Relaxed structures: Sr6AlGaN6

One point defect at a time was put into Sr6AlGaN6: N vacancy (next to 1 Ga); H interstitial. The perfect cell has 28 atoms. Its lattice was held, and the atoms relaxed.

Sr6AlGaN6 (P-6), relaxed in r2SCAN+rVV10:
{"group": "P-6", "cell": {"a": 7.553, "c": 5.367}, "sites": [["Al", "1b", 0, 0, 0.5], ["Ga", "1c", "1/3", "2/3", 0], ["N", "3j", 0.0687, 0.4295, 0], ["N", "3k", 0.2568, 0.2298, 0.5], ["Sr", "3j", 0.3079, 0.26, 0], ["Sr", "3k", 0.0245, 0.4076, 0.5]]}

A neutral N vacancy (next to 1 Ga) in Sr6AlGaN6 (P-6), 28-atom cell, spin-polarized, relaxed in r2SCAN:
27
Lattice="7.5877 0 0 -3.7939 6.5712 0 0 0 10.7758" pbc="T T T"
Sr 4.57 4.245 1.253
N -1.086 5.88 1.341
Sr 5.164 0.482 1.356
Sr 1.635 1.858 1.354
N -0.799 2.705 1.391
Al -0.017 4.377 1.372
N 1.822 4.545 1.352
N 4.848 0.596 4.041
N 1.966 2.02 4.041
Sr -0.668 2.126 4.041
Ga 3.869 2.243 4.041
Sr 2.112 4.726 4.041
Sr -1.289 6.182 4.041
Sr 5.164 0.482 6.726
Sr 1.635 1.858 6.728
N -0.799 2.705 6.69
Al -0.017 4.377 6.71
N 1.822 4.545 6.73
N -1.086 5.88 6.741
Sr 4.57 4.245 6.828
N 4.898 0.658 9.429
N 1.889 2.019 9.429
Ga 3.784 2.199 9.429
Sr -0.806 2.357 9.429
N 4.57 3.941 9.429
Sr 2.119 4.7 9.429
Sr -1.337 6.112 9.429

A neutral N vacancy (next to 1 Ga) in Sr6AlGaN6 (P-6), 28-atom cell, spin-polarized, relaxed in PBE:
27
Lattice="7.6312 0 0 -3.8156 6.6088 0 0 0 10.8289" pbc="T T T"
Sr 4.608 4.271 1.253
N -1.099 5.918 1.348
Sr 5.193 0.477 1.36
Sr 1.638 1.875 1.359
N -0.807 2.715 1.398
Al -0.017 4.403 1.383
N 1.838 4.575 1.363
N 4.888 0.594 4.061
N 1.964 2.016 4.061
Sr -0.676 2.15 4.061
Ga 3.889 2.259 4.061
Sr 2.115 4.752 4.061
Sr -1.285 6.219 4.061
N -0.807 2.715 6.724
Al -0.017 4.403 6.739
Sr 5.193 0.477 6.762
Sr 1.638 1.875 6.762
N 1.838 4.575 6.758
N -1.099 5.918 6.774
Sr 4.608 4.271 6.869
N 4.934 0.656 9.475
N 1.891 2.027 9.475
Ga 3.806 2.212 9.475
Sr -0.814 2.369 9.475
N 4.597 3.974 9.475
Sr 2.132 4.722 9.475
Sr -1.341 6.152 9.475

A neutral N vacancy (next to 1 Ga) in Sr6AlGaN6 (P-6), 28-atom cell, spin-polarized, relaxed in r2SCAN+rVV10:
27
Lattice="7.5535 0 0 -3.7767 6.5415 0 0 0 10.7343" pbc="T T T"
Sr 1.631 1.84 1.349
Sr 4.54 4.226 1.253
N 1.821 4.524 1.347
N -1.084 5.86 1.337
Sr 5.146 0.487 1.35
N -0.801 2.688 1.386
Al -0.017 4.358 1.367
N 4.829 0.589 4.025
N 1.956 2.013 4.025
Sr -0.66 2.119 4.025
Ga 3.855 2.236 4.025
Sr 2.105 4.71 4.025
Sr -1.288 6.145 4.025
Sr 5.146 0.487 6.7
Sr 1.631 1.84 6.702
N -0.801 2.688 6.665
Al -0.017 4.358 6.684
N 1.821 4.524 6.704
N -1.084 5.86 6.714
Sr 4.54 4.226 6.797
N 4.877 0.648 9.393
N 1.873 2.011 9.393
Ga 3.766 2.189 9.393
Sr -0.795 2.346 9.393
N 4.554 3.928 9.393
Sr 2.108 4.687 9.393
Sr -1.339 6.077 9.393

A neutral H interstitial in Sr6AlGaN6 (P-6), 28-atom cell, relaxed in r2SCAN:
29
Lattice="7.5877 0 0 -3.7939 6.5712 0 0 0 10.7758" pbc="T T T"
Sr 5.43 0.542 1.377
Sr 1.596 1.899 1.398
N -0.776 2.74 1.397
Sr 4.515 4.188 1.438
Al 0.031 4.364 1.439
N 1.832 4.565 1.42
N -1.145 5.822 1.475
H 3.149 0.024 1.923
N 4.844 0.581 4.035
Ga 3.743 2.141 4.029
N 1.84 1.963 4.097
Sr -0.843 2.324 4.149
N 4.544 3.879 4.117
Sr 2.121 4.679 4.133
Sr -1.459 6.045 4.246
Sr 5.121 0.461 6.809
Sr 1.599 1.861 6.812
N -0.807 2.683 6.802
Sr 4.538 4.185 6.825
Al -0.041 4.361 6.814
N 1.795 4.539 6.814
N -1.113 5.864 6.826
N 4.885 0.615 9.534
N 1.879 1.991 9.507
Sr -0.818 2.352 9.454
N 4.573 3.913 9.523
Sr 2.146 4.691 9.484
Sr -1.39 6.081 9.451
Ga 3.78 2.172 9.575

A neutral H interstitial in Sr6AlGaN6 (P-6), 28-atom cell, relaxed in PBE:
29
Lattice="7.6312 0 0 -3.8156 6.6088 0 0 0 10.8289" pbc="T T T"
Sr 5.468 0.54 1.383
Sr 1.599 1.92 1.405
N -0.78 2.746 1.403
Sr 4.55 4.209 1.446
Al 0.031 4.388 1.446
N 1.851 4.591 1.428
N -1.164 5.85 1.476
H 3.157 0.022 1.927
N 4.883 0.581 4.056
N 1.841 1.968 4.12
Ga 3.764 2.153 4.051
N 4.569 3.912 4.139
Sr -0.852 2.342 4.174
Sr 2.133 4.703 4.153
Sr -1.466 6.083 4.271
Sr 5.15 0.454 6.845
Sr 1.602 1.88 6.846
N -0.813 2.693 6.836
Al -0.041 4.387 6.847
N 1.811 4.567 6.848
Sr 4.573 4.212 6.86
N -1.125 5.903 6.86
Sr -0.826 2.37 9.498
Sr 2.158 4.713 9.531
Sr -1.394 6.121 9.496
N 4.925 0.614 9.579
N 1.881 1.997 9.553
Ga 3.803 2.185 9.62
N 4.599 3.947 9.568

A neutral H interstitial in Sr6AlGaN6 (P-6), 28-atom cell, relaxed in r2SCAN+rVV10:
29
Lattice="7.5535 0 0 -3.7767 6.5415 0 0 0 10.7343" pbc="T T T"
Sr 5.405 0.541 1.368
Sr 1.592 1.88 1.391
N -0.777 2.727 1.39
Sr 4.492 4.176 1.431
Al 0.033 4.347 1.433
N 1.834 4.542 1.413
N -1.134 5.811 1.471
H 3.145 0.026 1.946
N 4.817 0.57 4.014
Ga 3.723 2.131 4.016
N 1.823 1.956 4.079
Sr -0.834 2.309 4.128
N 4.527 3.863 4.099
Sr 2.108 4.664 4.115
Sr -1.464 6.011 4.231
Sr 5.102 0.467 6.781
Sr 1.594 1.842 6.785
N -0.809 2.664 6.774
Sr 4.507 4.166 6.799
Al -0.041 4.34 6.787
N 1.793 4.517 6.786
N -1.112 5.844 6.801
Sr -0.805 2.339 9.418
Sr 2.135 4.678 9.447
Sr -1.387 6.048 9.418
N 4.863 0.606 9.495
N 1.865 1.985 9.469
Ga 3.764 2.164 9.533
N 4.559 3.9 9.487
